SrAgVTe3 (P21/m)

The starting structure is a calculated one from the Open Quantum Materials Database.

We optimised the atoms and lattice with plane-wave PBEsol in our DFT code, keeping the symmetry. For comparison we relaxed it with the machine-learned potential MACE-MPA-0.

Computing times, on virtual CPUs of a shared AMD EPYC server
Method | k-points | One run
PBEsol (our DFT code) | 4×7×3 | 2.2 min on 1 CPU
r2SCAN (VASP) | 4×7×3 | not given
HSE06 (our DFT code) | 4×7×3 | 2.7 min on 12 CPUs
MACE-MPA-0 | n/a | under 1 s on 1 CPU
PBEsol+DMFT (w2dynamics) | 8×4×4 | not given
One run is the wall time to compute the 12-atom cell from scratch, at fixed geometry with those k-points, plus any analysis of its bands, orbitals and charges, which differs between methods. DMFT's k-points and times are for primitive cells, which can have fewer atoms, and one run covers its bands and all the iterations of its loop.

The density of states is a broadened average over interpolated bands, and can be 20% or more from the value at the Fermi level itself. Bulk SrAgVTe3 was computed with parallel spins. At its relaxed geometry under PBEsol, the lower of two antiparallel starts ends about 35 meV per magnetic atom higher, and no other order was tried.

data_SrAgVTe3
_symmetry_space_group_name_H-M 'P21/m'
_symmetry_Int_Tables_number 11
_cell_length_a 7.899
_cell_length_b 4.189
_cell_length_c 9.812
_cell_angle_alpha 90
_cell_angle_beta 105.71
_cell_angle_gamma 90
loop_
_atom_site_label
_atom_site_fract_x
_atom_site_fract_y
_atom_site_fract_z
V1 0.3161 0.25 0.3332
Sr1 0.7767 0.25 0.229
Ag1 0.0811 0.75 0.0963
Te1 0.1004 0.75 0.3777
Te2 0.4443 0.25 0.6269
Te3 0.2936 0.25 0.047

Formation energy (eV/atom): PBEsol gives −0.661, MACE-MPA-0 gives −0.708
Spin moment per atom (μB): PBEsol gives 0.34
Volume per atom (Å³): PBEsol gives 26.05, MACE-MPA-0 gives 28.31
Bulk modulus (GPa): PBEsol gives 43, MACE-MPA-0 gives 37
Density of states within 0.4 eV of E_F (states/eV per atom): PBEsol gives 0.51
Shear modulus (GPa): PBEsol gives 20, MACE-MPA-0 gives 17

It has no band gap in PBEsol, and the states at the Fermi level are mainly V d. The hybrid HSE06 in the program VASP has no result, as it failed a test of convergence. Dynamical mean-field theory (PBEsol+DMFT in w2dynamics; U = 4.9 eV and J = 0.64 eV on V d; a static U of 2 eV on Te p) describes the paramagnet at 600 K. Such results depend on U and J, and some true Mott insulators stay metals. The paramagnet is a metal whose carriers scatter strongly off the large moments of V, so no mass enhancement is given. It has unscreened d moments of up to 2.4 μB.

At 0 K, PBEsol finds no imaginary vibration at the zone centre.